Crystal record: MoNi5 (P-62m)

The starting structure is a calculated one from the Alexandria database (agm003203952).

The geometry is from r2SCAN (our DFT code, 500 eV cutoff) under symmetry constraints. Single-point runs followed with the hybrid HSE06 (our DFT code). Values from PBEsol (our DFT code) and the machine-learned potential PET-OMat-S follow a separate relaxation.

Computing times, on virtual CPUs of a shared AMD EPYC server
Method | k-points | One run
r2SCAN (our DFT code) | 10×10×10 | 45 s on 1 CPU
r2SCAN (VASP) | 10×10×10 | not given
PBEsol (our DFT code) | 10×10×10 | 36 s on 1 CPU
mBEEF (VASP) | 10×10×10 | not given
r2SCAN+rVV10 (our DFT code) | 10×10×10 | 33 s on 1 CPU
HSE06 (our DFT code) | 10×10×10 | 54 s on 8 CPUs
PET-OMat-S | n/a | under 1 s on 1 CPU
One run is the wall time to compute the 6-atom cell from scratch, at fixed geometry with those k-points, plus any analysis of its bands, orbitals and charges, which differs between methods.

The properties listed below are for a state with no moment on Ni. HSE06 tends to make a metal's bands too wide and its moments too large, so a GGA is often nearer to measurement. The density of states is a broadened average over interpolated bands, and can be 20% or more from the value at the Fermi level itself.

Property | r2SCAN | HSE06 | PBEsol | PET-OMat-S
Formation energy (eV/atom) | 0.008 | n/a | −0.065 | −0.059
Volume per atom (Å³) | 11.17 | n/a | 11.08 | 11.47
Bulk modulus (GPa) | n/a | n/a | 251 | 216
Density of states at E_F (states/eV per atom) | 1.11 | 0.64 | 1.15 | n/a
Shear modulus (GPa) | n/a | n/a | 87 | 80
Debye temperature from elasticity (K) | n/a | n/a | 449 | 433
Highest phonon at Γ (cm⁻¹) | n/a | n/a | 299 | 287

It has no band gap in r2SCAN, and the states at the Fermi level are mainly Ni d. It has none in HSE06 either. The force field EAM disagrees on the shear modulus, giving 49 GPa.

At 0 K, PBEsol finds no imaginary vibration at the zone centre.

The crystal is hexagonal (P-62m). Its primitive cell in extended XYZ format, in Å:
6
Lattice="4.363 0 0 -2.1815 3.7785 0 0 0 4.067" pbc="T T T"
Ni 2.182 1.259 0
Ni 0 2.519 0
Ni -1.431 2.479 2.034
Ni 2.863 0 2.034
Ni 0.75 1.299 2.034
Mo 0 0 0